Relaxed structures: CaMgCo4

A uniaxial stress strained CaMgCo4 along [001]. Positive strain is tensile. The atoms and the rest of the lattice relaxed, so that the only stress is the imposed one.

CaMgCo4 (F-43m), spin-polarized, relaxed in LDA (GPAW):
{"group": "F-43m", "cell": {"a": 6.833}, "sites": [["Ca", "4a", 0, 0, 0], ["Co", "16e", 0.1243, 0.1243, 0.6243], ["Mg", "4c", 0.25, 0.25, 0.25]]}

CaMgCo4 (F-43m), -0.75% uniaxial strain along [001], spin-polarized, relaxed in PBEsol (VASP):
{"group": "I-4m2", "cell": {"a": 4.914, "c": 6.878}, "sites": [["Ca", "2a", 0, 0, 0], ["Co", "8i", 0, 0.2492, 0.3761], ["Mg", "2d", 0, 0.5, 0.75]]}

CaMgCo4 (F-43m), +0.75% uniaxial strain along [001], spin-polarized, relaxed in PBEsol (VASP):
{"group": "I-4m2", "cell": {"a": 4.887, "c": 6.982}, "sites": [["Ca", "2a", 0, 0, 0], ["Co", "8i", 0, 0.2482, 0.3752], ["Mg", "2d", 0, 0.5, 0.75]]}

CaMgCo4 (F-43m), +1.5% uniaxial strain along [001], spin-polarized, relaxed in PBEsol (VASP):
{"group": "I-4m2", "cell": {"a": 4.874, "c": 7.034}, "sites": [["Ca", "2a", 0, 0, 0], ["Co", "8i", 0, 0.2478, 0.3747], ["Mg", "2d", 0, 0.5, 0.75]]}

CaMgCo4 (F-43m), +1.5% uniaxial strain along [001], spin-polarized, relaxed in LDA (GPAW):
{"group": "I-4m2", "cell": {"a": 4.806, "c": 6.935}, "sites": [["Ca", "2a", 0, 0, 0], ["Co", "8i", 0, 0.2477, 0.3747], ["Mg", "2d", 0, 0.5, 0.75]]}

CaMgCo4 (F-43m), +1.5% uniaxial strain along [001], other dimensions held, spin-polarized, relaxed in PBEsol (VASP):
{"group": "I-4m2", "cell": {"a": 4.9, "c": 7.034}, "sites": [["Ca", "2a", 0, 0, 0], ["Co", "8i", 0, 0.248, 0.375], ["Mg", "2d", 0, 0.5, 0.75]]}
